Relaxed structures: PbSnSe2Te

Sheets with different numbers of (0001) layers were taken from layered PbSnSe2Te, stacked as in the bulk. Indices refer to the conventional cell of the ordered crystal (R3m). Each sheet stands free in vacuum, and its atoms and in-plane lattice relaxed.

A sheet of PbSnSe2Te (R3m), 1 layer, relaxed in rVV10:
5
Lattice="4.1449 0 0 -2.0724 3.5896 0 0 0 20.5019" pbc="T T F"
Se 0 2.393 6.425
Sn 2.072 1.197 7.958
Te 0 0 9.804
Pb 0 2.393 12.54
Se 2.072 1.197 14.091

A sheet of PbSnSe2Te (R3m), 2 layers, relaxed in rVV10:
10
Lattice="4.174 0 0 -2.087 3.6148 0 0 0 30.3437" pbc="T T F"
Se 0 2.41 6.371
Sn 2.087 1.205 7.888
Te 0 0 9.748
Pb 0 2.41 12.4
Se 2.087 1.205 13.972
Se 0 0 16.376
Sn 0 2.41 17.902
Te 2.087 1.205 19.756
Pb 0 0 22.447
Se 0 2.41 23.987
